Trigonal Mg2YSbO6 from first principles

Mg2YSbO6 was built from Zn2BiSbO6 (R3) by replacing Zn by Mg, then replacing Bi by Y.

Method
r2SCAN: meta-GGA DFT (our DFT code), gave the structure
HSE06: hybrid DFT (VASP), at the r2SCAN geometry
PBEsol: plane-wave DFT (our DFT code), relaxed for itself

Computing times, on virtual CPUs of a shared AMD EPYC server
Method | k-points | One run
r2SCAN (our DFT code) | 6×6×6 | 32 s on 1 CPU
PBEsol (our DFT code) | 6×6×6 | 28 s on 1 CPU
r2SCAN+D3(BJ) (our DFT code) | 6×6×6 | 27 s on 1 CPU
DSH (VASP) | 3×3×3 | not given
HSE06 (VASP) | 3×3×3 | not given
One run is the wall time to compute the 10-atom cell from scratch, at fixed geometry with those k-points, plus any analysis of its bands, orbitals and charges, which differs between methods. One run of DSH (VASP) leaves out the run for its permittivity. Semilocal runs correct the energies, forces and stresses of HSE06 (VASP) for a coarse k-mesh, and a single run's time leaves them out.

Spin-orbit coupling is left out of the properties listed below, though the crystal holds Sb. The HSE06 k-mesh is coarse, which can put its gap about 0.05 eV off.

Structure
The crystal is trigonal (R-3). Its primitive cell in POSCAR format:
Mg2YSbO6
1.0
2.6213 1.5134 5.2506
-2.6213 1.5134 5.2506
0 -3.0269 5.2506
O Mg Sb Y
6 2 1 1
Direct
0.119 0.7592 0.3944
0.7592 0.3944 0.119
0.3944 0.119 0.7592
0.2252 0.59 0.8653
0.59 0.8653 0.2252
0.8653 0.2252 0.59
0.8012 0.8012 0.8012
0.1831 0.1831 0.1831
0.4922 0.4922 0.4922
0.9922 0.9922 0.9922

Properties
Band gap (eV): r2SCAN gives 4.57, HSE06 gives 5.61, PBEsol gives 3.75
Formation energy (eV/atom): r2SCAN gives −2.739, PBEsol gives −2.558
Volume per atom (Å³): r2SCAN gives 12.50, PBEsol gives 12.49
Mean static permittivity: r2SCAN gives 11.0, PBEsol gives 11.8
Bulk modulus (GPa): PBEsol gives 141
Harmonic-mean electron mass (m_e): r2SCAN gives 0.436, HSE06 gives 0.421, PBEsol gives 0.418

In r2SCAN the gap is indirect; the valence edge is mainly O p. The hybrid DSH in the program VASP disagrees on the band gap, giving 7.35 eV. RPA@r2SCAN in the program VASP has no result, as it didn't converge within the allowed steps.

Stability
At 0 K, r2SCAN finds no imaginary vibration at the zone centre.